TiWB (Cmcm)

TiWB was derived from NbWB (Cmcm) by replacing Nb by Ti.

Method
Structure relaxed by r2SCAN in our DFT code. Relaxed separately: the hybrid HSE06 (our DFT code).

Computing times, on virtual CPUs of a shared AMD EPYC server
Method | k-points | One run
r2SCAN (our DFT code) | 11×11×11 | 53 s on 1 CPU
TM (VASP) | 11×11×11 | not given
r2SCAN+SOC (our DFT code) | 11×11×11 | 96 s on 6 CPUs
HSE06 (our DFT code) | 9×9×9 | 36 s on 6 CPUs
PBEsol+DMFT (w2dynamics) | 12×12×12 | not given
One run is the wall time to compute the 6-atom cell from scratch, at fixed geometry with those k-points, plus any analysis of its bands, orbitals and charges, which differs between methods. DMFT's k-points and times are for primitive cells, which can have fewer atoms, and one run covers its bands and all the iterations of its loop.

In a related crystal, the Drude plasma energy (mean over directions) still moved with a finer grid through the Fermi surface. The plasma energy is the unscreened one, from the bands' slopes on the Fermi surface, which was sampled on a fine grid of its own, and not on the k-mesh. It is not the plasmon's energy, which is shifted by transitions between bands. Among metals that have been measured, Drude fits to optical data mostly come within 10% of such values for simple and noble metals. They are up to about 40% lower for transition metals and their compounds, and lower still for strongly correlated ones. The mean over directions is a root mean square. Spin-orbit coupling can matter with W: in tests on metals with 5d elements, it lowered the plasma energy by 5% typically and 17% at most. The resistivity is only the part that phonons cause in a perfect, ordered crystal, by the Boltzmann equation with harmonic phonons and no thermal expansion. In tests, half of 74 compounds measured 1.1 to 2 times r2SCAN's value, or 1.2 to 2.1 times PBEsol's, in part from their defects. A quarter measured more, carbides often several times as much, and a few about a third less than was computed. Spin-orbit coupling is left out, and can matter with W: in tests with Ta, W, Re, Ir and Pt, leaving it out put the resistivity 4 to 36% low. The mean over directions is the inverse of the mean conductivity, and is near a polycrystal's value. HSE06 tends to make a metal's bands too wide and its moments too large, so a GGA is often nearer to measurement.

Structure
The crystal is orthorhombic (Cmcm). Its primitive cell in JSON:
{"lattice_angstrom": [[0.0, 0.0, -3.0946], [-3.2227, 0.0, 0.0], [-1.6114, 7.3748, 0.0]], "species": ["B", "B", "Ti", "Ti", "W", "W"], "fractional": [[0.75, 0.5326, 0.9348], [0.25, 0.4674, 0.0652], [0.75, 0.9146, 0.1708], [0.25, 0.0854, 0.8292], [0.75, 0.7002, 0.5995], [0.25, 0.2998, 0.4005]]}

Properties
Method | Formation energy (eV/atom) | Volume per atom (Å³) | Resistivity from phonons at 300 K (mean over directions), in μΩ cm | Drude plasma energy (mean over directions), in eV
r2SCAN | −0.614 | 12.26 | 12.8 | 4.67
HSE06 | −0.635 | 12.15 | n/a | n/a

It has no band gap in r2SCAN, and the states at the Fermi level are mainly Ti d and W d. It has none in HSE06 either. Dynamical mean-field theory (PBEsol+DMFT in w2dynamics; U = 3.7 eV and J = 0.57 eV on Ti d) describes the paramagnet at 600 K. Such results depend on U and J. The paramagnet is a Fermi liquid. It has a mass enhancement of 1.1 and no large unscreened d moment.

Stability
At 0 K, r2SCAN finds no imaginary vibration in a supercell of 384 atoms.